Relaxed structures: Mg3CdZn2O6

In Mg3CdZn2O6, every Cd atom was replaced by Mn, Cu, Ge or Hg. Each began in the structure of Mg3CdZn2O6, and the atoms and the lattice relaxed within its symmetry.

Mg3CdZn2O6 (P3m1), relaxed in PBEsol:
{"group": "P3m1", "cell": {"a": 3.3, "c": 15.906}, "sites": [["Cd", "1a", 0, 0, 0.504], ["Mg", "1a", 0, 0, 0.1588], ["Mg", "1a", 0, 0, 0.8387], ["Mg", "1c", "2/3", "1/3", 0.6777], ["O", "1a", 0, 0, 0.2835], ["O", "1a", 0, 0, 0.6431], ["O", "1a", 0, 0, 0.9633], ["O", "1c", "2/3", "1/3", 0.1243], ["O", "1c", "2/3", "1/3", 0.4437], ["O", "1c", "2/3", "1/3", 0.8019], ["Zn", "1c", "2/3", "1/3", 0.0008], ["Zn", "1c", "2/3", "1/3", 0.3208]]}

Mg3GeZn2O6 (P3m1), held on the lattice of Mg3CdZn2O6, relaxed in PBEsol:
{"group": "P3m1", "cell": {"a": 3.3, "c": 15.906}, "sites": [["Ge", "1a", 0, 0, 0.5004], ["Mg", "1a", 0, 0, 0.1539], ["Mg", "1a", 0, 0, 0.8402], ["Mg", "1c", "2/3", "1/3", 0.6833], ["O", "1a", 0, 0, 0.2802], ["O", "1a", 0, 0, 0.6517], ["O", "1a", 0, 0, 0.9664], ["O", "1c", "2/3", "1/3", 0.1244], ["O", "1c", "2/3", "1/3", 0.4397], ["O", "1c", "2/3", "1/3", 0.8087], ["Zn", "1c", "2/3", "1/3", 0.3128], ["Zn", "1c", "2/3", "1/3", 0.999]]}
